Relaxed structures: B2PSb

Films of B2PSb with (11-20) faces were cut to different thicknesses. Each has the bulk's composition, and bare surfaces. Indices refer to the conventional cell of the ordered crystal (R3m). The in-plane lattice was held at the bulk's, and all atoms relaxed.

The (11-20) surface of B2PSb (R3m), 3.5 Å film, relaxed in r2SCAN:
16
Lattice="11.5329 -0.0001 0 -1.0463 5.9252 0 0 0 14.7288" pbc="T T F"
Sb 4.731 1.511 6.095
Sb 1.43 3.317 6.134
P 7.844 0.094 6.747
P 9.788 4.746 6.778
B 2.675 1.643 6.981
B 10.936 3.278 7.108
B 6.012 0.04 7.218
B 7.965 4.627 7.269
B 8.488 1.664 7.46
B 5.489 3.003 7.511
B 11.459 0.315 7.621
B 2.152 4.606 7.748
P 10.311 1.783 7.951
P 7.32 3.057 7.982
Sb 1.953 0.355 8.595
Sb 4.207 4.474 8.634

The (11-20) surface of B2PSb (R3m), 3.5 Å film, relaxed in PBEsol:
16
Lattice="11.4802 -0.0003 0 -1.0417 5.8988 0 0 0 14.7288" pbc="T T F"
Sb 4.697 1.486 6.104
Sb 1.425 3.289 6.122
P 7.804 0.097 6.752
P 9.75 4.734 6.774
B 2.658 1.633 7
B 10.898 3.277 7.109
B 5.98 0.038 7.232
B 7.933 4.616 7.271
B 8.454 1.667 7.458
B 5.459 2.987 7.497
B 11.419 0.327 7.62
B 2.137 4.582 7.729
P 10.271 1.785 7.955
P 7.283 3.047 7.977
Sb 1.946 0.339 8.606
Sb 4.176 4.435 8.625

The (11-20) surface of B2PSb (R3m), 5.2 Å film, relaxed in r2SCAN:
24
Lattice="11.5329 -0.0001 0 -1.0463 5.9252 0 0 0 16.4574" pbc="T T F"
Sb 4.865 1.906 6.114
Sb 1.376 3.342 6.11
P 8 0.303 6.547
P 9.798 4.71 6.515
B 2.699 1.658 6.702
B 6.132 0.182 6.765
B 10.818 3.113 6.978
B 7.964 4.607 7.037
Sb 1.945 0.242 8.229
B 8.354 1.438 8.229
P 10.303 1.72 8.229
B 5.454 2.801 8.229
P 7.355 3.182 8.229
B 2.008 4.202 8.229
Sb 4.221 4.661 8.229
B 10.151 5.807 8.229
B 7.964 4.607 9.42
B 10.818 3.113 9.479
B 6.132 0.182 9.693
B 2.699 1.658 9.755
P 8 0.303 9.911
P 9.798 4.71 9.942
Sb 4.865 1.906 10.343
Sb 1.376 3.342 10.347

The (11-20) surface of B2PSb (R3m), 5.2 Å film, relaxed in PBEsol:
24
Lattice="11.4802 -0.0003 0 -1.0417 5.8988 0 0 0 16.4574" pbc="T T F"
Sb 4.832 1.916 6.135
Sb 1.346 3.318 6.146
P 9.764 4.658 6.519
P 7.982 0.301 6.558
B 6.123 0.213 6.785
B 2.692 1.684 6.771
B 10.775 3.115 7.1
B 7.951 4.598 7.101
Sb 1.912 0.216 8.229
B 8.284 1.418 8.229
P 10.233 1.662 8.229
B 5.422 2.795 8.229
P 7.32 3.15 8.229
B 2.023 4.163 8.229
Sb 4.207 4.658 8.229
B 10.061 5.738 8.229
B 10.775 3.115 9.357
B 7.951 4.598 9.356
B 6.123 0.213 9.672
B 2.692 1.684 9.687
P 7.982 0.301 9.899
P 9.764 4.658 9.938
Sb 4.832 1.916 10.323
Sb 1.346 3.318 10.312

The (11-20) surface of B2PSb (R3m), 6.9 Å film, relaxed in r2SCAN:
32
Lattice="11.5329 -0.0001 0 -1.0463 5.9252 0 0 0 18.186" pbc="T T F"
Sb 4.901 1.939 6.007
Sb 1.35 3.355 6.044
P 8.02 0.314 6.641
B 2.715 1.696 6.631
P 9.783 4.724 6.698
B 6.121 0.231 6.771
B 10.832 3.115 7.038
B 7.934 4.597 7.134
B 5.443 2.828 8.137
B 2.065 4.303 8.072
Sb 2.011 0.313 8.193
Sb 4.258 4.698 8.17
B 8.373 1.452 8.291
P 10.321 1.769 8.292
P 7.339 3.197 8.265
B 10.247 5.906 8.269
P 7.863 0.235 9.921
B 10.771 2.944 9.917
B 7.85 4.414 9.895
P 9.798 4.732 9.894
Sb 4.781 1.735 10.016
Sb 1.488 3.276 9.993
B 4.92 5.791 10.049
B 2.588 1.34 10.114
B 11.355 0.152 11.148
B 8.458 1.634 11.052
B 5.598 3.193 11.415
P 10.306 1.761 11.488
P 7.497 3.277 11.545
B 2.192 4.658 11.555
Sb 1.873 0.393 12.142
Sb 4.378 4.902 12.179

The (11-20) surface of B2PSb (R3m), 6.9 Å film, relaxed in PBEsol:
32
Lattice="11.4802 -0.0003 0 -1.0417 5.8988 0 0 0 18.186" pbc="T T F"
Sb 4.876 1.943 6.018
Sb 1.335 3.344 6.052
B 2.703 1.699 6.644
P 7.988 0.315 6.673
P 9.74 4.703 6.729
B 6.09 0.244 6.792
B 10.789 3.103 7.064
B 7.896 4.576 7.165
B 5.415 2.799 8.144
B 2.054 4.272 8.067
Sb 2.004 0.313 8.197
Sb 4.235 4.669 8.168
B 8.336 1.445 8.314
P 10.277 1.755 8.303
P 7.305 3.168 8.276
B 10.205 5.887 8.281
P 7.825 0.219 9.91
B 10.725 2.938 9.905
B 7.816 4.395 9.872
P 9.757 4.705 9.883
Sb 4.756 1.719 10.018
Sb 1.483 3.263 9.989
B 4.895 5.749 10.042
B 2.575 1.322 10.119
B 8.416 1.626 11.021
B 11.31 0.153 11.123
B 5.569 3.193 11.394
P 10.261 1.754 11.457
P 7.467 3.265 11.513
B 2.182 4.649 11.542
Sb 1.856 0.395 12.134
Sb 4.355 4.892 12.168

The (11-20) surface of B2PSb (R3m), 8.6 Å film, relaxed in r2SCAN:
40
Lattice="11.5329 -0.0001 0 -1.0463 5.9252 0 0 0 19.9146" pbc="T T F"
Sb 4.928 1.984 5.993
Sb 1.331 3.361 6.025
B 2.722 1.714 6.579
B 6.157 0.266 6.72
P 8.055 0.347 6.653
P 9.794 4.726 6.693
B 10.831 3.11 7.066
B 7.96 4.622 7.16
Sb 1.993 0.315 8.107
B 5.462 2.872 8.126
B 2.063 4.321 8.058
Sb 4.27 4.729 8.092
B 8.368 1.449 8.345
P 10.311 1.762 8.344
P 7.355 3.223 8.309
B 10.224 5.878 8.315
P 7.884 0.317 9.957
B 2.619 1.385 9.957
Sb 4.802 1.778 9.957
B 10.761 2.919 9.957
Sb 1.482 3.274 9.957
B 7.831 4.411 9.957
P 9.807 4.772 9.957
B 4.925 5.838 9.957
B 8.368 1.449 11.57
P 10.311 1.762 11.57
P 7.355 3.223 11.606
B 10.224 5.878 11.6
Sb 1.993 0.315 11.808
B 5.462 2.872 11.789
Sb 4.27 4.729 11.822
B 2.063 4.321 11.857
B 10.831 3.11 12.848
B 7.96 4.622 12.755
B 6.157 0.266 13.194
P 9.794 4.726 13.222
P 8.055 0.347 13.262
B 2.722 1.714 13.336
Sb 4.928 1.984 13.921
Sb 1.331 3.361 13.889

The (11-20) surface of B2PSb (R3m), 8.6 Å film, relaxed in PBEsol:
40
Lattice="11.4802 -0.0003 0 -1.0417 5.8988 0 0 0 19.9146" pbc="T T F"
Sb 4.902 1.988 6.01
Sb 1.317 3.352 6.038
B 2.71 1.718 6.597
B 6.128 0.278 6.741
P 8.024 0.349 6.681
P 9.756 4.706 6.715
B 10.789 3.098 7.095
B 7.926 4.604 7.192
Sb 1.98 0.314 8.108
B 5.438 2.848 8.134
B 2.052 4.292 8.062
Sb 4.25 4.704 8.095
P 7.324 3.199 8.325
B 10.174 5.852 8.329
B 8.329 1.442 8.363
P 10.265 1.748 8.357
P 7.851 0.309 9.957
B 2.605 1.372 9.957
Sb 4.777 1.764 9.957
B 10.709 2.911 9.957
Sb 1.471 3.258 9.957
B 7.794 4.391 9.957
P 9.763 4.747 9.957
B 4.904 5.803 9.957
B 8.329 1.442 11.552
P 10.265 1.748 11.557
P 7.324 3.199 11.59
B 10.174 5.852 11.586
Sb 1.98 0.314 11.806
B 5.438 2.848 11.781
Sb 4.25 4.704 11.819
B 2.052 4.292 11.853
B 7.926 4.604 12.723
B 10.789 3.098 12.82
B 6.128 0.278 13.173
P 8.024 0.349 13.233
P 9.756 4.706 13.2
B 2.71 1.718 13.318
Sb 4.902 1.988 13.905
Sb 1.317 3.352 13.876
